Relaxed structures: CuAlS2

In CuAlS2, every Cu atom was replaced by Ag or Au. Each began in the structure of CuAlS2, and the atoms and the lattice relaxed within its symmetry.

CuAlS2 (P42/m), relaxed in r2SCAN+D3(BJ) (GPAW):
{"group": "P4_2/m", "cell": {"a": 5.511, "c": 5.876}, "sites": [["Al", "2e", 0, 0, 0.25], ["Cu", "2c", 0, 0.5, 0], ["S", "4j", 0.1985, 0.7538, 0.5]]}

CuAlS2 (P42/m), relaxed in WC (SIESTA) (doubtful: it relaxed to a cell whose proportions differ from the given one's by over 8%):
{"group": "P4_2/m", "cell": {"a": 5.388, "c": 5.889}, "sites": [["Al", "2e", 0, 0, 0.25], ["Cu", "2c", 0, 0.5, 0], ["S", "4j", 0.1976, 0.7385, 0.5]]}

AgAlS2 (P42/m), relaxed in HSE06 (VASP):
{"group": "P4_2/m", "cell": {"a": 6.431, "c": 5.896}, "sites": [["Ag", "2c", 0, 0.5, 0], ["Al", "2e", 0, 0, 0.25], ["S", "4j", 0.1836, 0.8048, 0.5]]}

AgAlS2 (P42/m), relaxed in PBEsol (VASP):
{"group": "P4_2/m", "cell": {"a": 5.946, "c": 5.879}, "sites": [["Ag", "2c", 0, 0.5, 0], ["Al", "2e", 0, 0, 0.25], ["S", "4j", 0.1792, 0.7678, 0.5]]}

AgAlS2 (P42/m), relaxed in r2SCAN (VASP):
{"group": "P4_2/m", "cell": {"a": 6.114, "c": 5.868}, "sites": [["Ag", "2c", 0, 0.5, 0], ["Al", "2e", 0, 0, 0.25], ["S", "4j", 0.1779, 0.7792, 0.5]]}

AgAlS2 (P42/m), relaxed in r2SCAN+D3(BJ) (GPAW):
{"group": "P4_2/m", "cell": {"a": 5.927, "c": 5.847}, "sites": [["Ag", "2c", 0, 0.5, 0], ["Al", "2e", 0, 0, 0.25], ["S", "4j", 0.1739, 0.7632, 0.5]]}

AgAlS2 (P42/m), relaxed in WC (SIESTA) (doubtful: it relaxed to a cell whose proportions differ from the given one's by over 8%):
{"group": "P4_2/m", "cell": {"a": 5.75, "c": 5.892}, "sites": [["Ag", "2c", 0, 0.5, 0], ["Al", "2e", 0, 0, 0.25], ["S", "4j", 0.1722, 0.7468, 0.5]]}

AuAlS2 (P42/m), relaxed in PBEsol (VASP) (doubtful: it relaxed to a cell whose proportions differ from the given one's by over 8%):
{"group": "P4_2/m", "cell": {"a": 5.755, "c": 6.035}, "sites": [["Al", "2e", 0, 0, 0.25], ["Au", "2c", 0, 0.5, 0], ["S", "4j", 0.1807, 0.7592, 0.5]]}

AuAlS2 (P42/m), relaxed in r2SCAN+D3(BJ) (GPAW) (doubtful: it relaxed to a cell whose proportions differ from the given one's by over 8%):
{"group": "P4_2/m", "cell": {"a": 5.77, "c": 6.028}, "sites": [["Al", "2e", 0, 0, 0.25], ["Au", "2c", 0, 0.5, 0], ["S", "4j", 0.177, 0.759, 0.5]]}

AuAlS2 (P42/m), relaxed in WC (SIESTA) (doubtful: it relaxed to a cell whose proportions differ from the given one's by over 8%):
{"group": "P4_2/m", "cell": {"a": 5.586, "c": 6.058}, "sites": [["Al", "2e", 0, 0, 0.25], ["Au", "2c", 0, 0.5, 0], ["S", "4j", 0.1742, 0.74, 0.5]]}
